Crystal record: ZrW3Si8 (Cm)

This crystal was modelled from ZrTi3Si8 (Cm; itself made from TiSi2 by substitution) by replacing Ti by W.

The geometry is from PBEsol (420 eV cutoff) under symmetry constraints. Values from the machine-learned potential SevenNet-l3i5 follow a separate relaxation.

Computing times, on virtual CPUs of a shared Intel Xeon (Granite Rapids) server
Method | k-points | One run
PBEsol | 6×6×5 | 3.6 min on 1 CPU
r2SCAN | 6×6×5 | 3.9 min on 2 CPUs
SevenNet-l3i5 | n/a | 3.4 s on 1 CPU
One run is the wall time to compute the 12-atom cell from scratch, at fixed geometry with those k-points, plus any analysis of its bands, orbitals and charges, which differs between methods.

The density of states is a broadened average over interpolated bands, and can be 20% or more from the value at the Fermi level itself.

Property | Method and value
Formation energy (eV/atom) | PBEsol gives −0.206, SevenNet-l3i5 gives −0.318
Volume per atom (Å³) | PBEsol gives 14.37, SevenNet-l3i5 gives 14.73
Density of states within 0.4 eV of E_F (states/eV per atom) | PBEsol gives 0.41

It has no band gap in PBEsol.

At 0 K, SevenNet-l3i5 finds it unstable against strain.

data_ZrW3Si8
_symmetry_space_group_name_H-M 'Cm'
_symmetry_Int_Tables_number 8
_cell_length_a 6.68
_cell_length_b 7.555
_cell_length_c 7.029
_cell_angle_alpha 90
_cell_angle_beta 103.52
_cell_angle_gamma 90
loop_
_atom_site_label
_atom_site_fract_x
_atom_site_fract_y
_atom_site_fract_z
Si1 0.0963 0.2512 0.8974
Si2 0.1088 0 0.125
Si3 0.2509 0.2534 0.5033
Si4 0.9944 0 0.4647
Si5 0.7094 0 0.1275
Si6 0.4935 0 0.4916
W1 0.4312 0.2195 0.2152
W2 0.818 0 0.7646
Zr1 0.3189 0 0.795